Relaxed structures: TiPtIr2Si4

A uniaxial stress strained TiPtIr2Si4 along [001]. Positive strain is tensile. Indices refer to the conventional cell of the ordered crystal (Pm). The atoms and the rest of the lattice relaxed, so that the only stress is the imposed one.

TiPtIr2Si4 (Pm), -3% uniaxial strain along [001], relaxed in PBEsol (VASP):
{"group": "Pm", "cell": {"a": 5.442, "b": 3.637, "c": 5.928, "beta": 90.49}, "sites": [["Ir", "1a", 0.0099, 0, 0.8087], ["Ir", "1b", 0.9987, 0.5, 0.2054], ["Pt", "1a", 0.5084, 0, 0.6742], ["Si", "1a", 0.1475, 0, 0.4199], ["Si", "1a", 0.6861, 0, 0.0765], ["Si", "1b", 0.3188, 0.5, 0.9101], ["Si", "1b", 0.8456, 0.5, 0.5927], ["Ti", "1b", 0.485, 0.5, 0.3126]]}

TiPtIr2Si4 (Pm), -1.5% uniaxial strain along [001], relaxed in PBEsol (VASP):
{"group": "Pm", "cell": {"a": 5.432, "b": 3.601, "c": 6.02, "beta": 90.45}, "sites": [["Ir", "1a", 0.0096, 0, 0.8077], ["Ir", "1b", 0.9991, 0.5, 0.2075], ["Pt", "1a", 0.5079, 0, 0.6747], ["Si", "1a", 0.149, 0, 0.423], ["Si", "1a", 0.6858, 0, 0.0729], ["Si", "1b", 0.319, 0.5, 0.9136], ["Si", "1b", 0.8432, 0.5, 0.5908], ["Ti", "1b", 0.4864, 0.5, 0.3099]]}

TiPtIr2Si4 (Pm), +1.5% uniaxial strain along [001], relaxed in PBEsol (VASP):
{"group": "Pm", "cell": {"a": 5.417, "b": 3.527, "c": 6.203, "beta": 90.36}, "sites": [["Ir", "1a", 0.0091, 0, 0.8055], ["Ir", "1b", 0.9992, 0.5, 0.2123], ["Pt", "1a", 0.507, 0, 0.6748], ["Si", "1a", 0.1522, 0, 0.4284], ["Si", "1a", 0.6845, 0, 0.0655], ["Si", "1b", 0.32, 0.5, 0.9209], ["Si", "1b", 0.8383, 0.5, 0.5876], ["Ti", "1b", 0.4897, 0.5, 0.305]]}

TiPtIr2Si4 (Pm), +3% uniaxial strain along [001], relaxed in PBEsol (VASP):
{"group": "Pm", "cell": {"a": 5.418, "b": 3.485, "c": 6.295, "beta": 90.3}, "sites": [["Ir", "1a", 0.0089, 0, 0.8045], ["Ir", "1b", 0.9987, 0.5, 0.215], ["Pt", "1a", 0.5064, 0, 0.6747], ["Si", "1a", 0.1542, 0, 0.431], ["Si", "1a", 0.6836, 0, 0.0612], ["Si", "1b", 0.3207, 0.5, 0.925], ["Si", "1b", 0.8356, 0.5, 0.586], ["Ti", "1b", 0.492, 0.5, 0.3026]]}

TiPtIr2Si4 (Pm), +3% uniaxial strain along [001], other dimensions held, relaxed in PBEsol (VASP):
{"group": "Pm", "cell": {"a": 5.423, "b": 3.565, "c": 6.295, "beta": 90.41}, "sites": [["Ir", "1a", 0.0078, 0, 0.8027], ["Ir", "1b", 0.0008, 0.5, 0.2154], ["Pt", "1a", 0.5057, 0, 0.6768], ["Si", "1a", 0.153, 0, 0.4287], ["Si", "1a", 0.6882, 0, 0.0653], ["Si", "1b", 0.317, 0.5, 0.9204], ["Si", "1b", 0.8369, 0.5, 0.5881], ["Ti", "1b", 0.4906, 0.5, 0.3026]]}
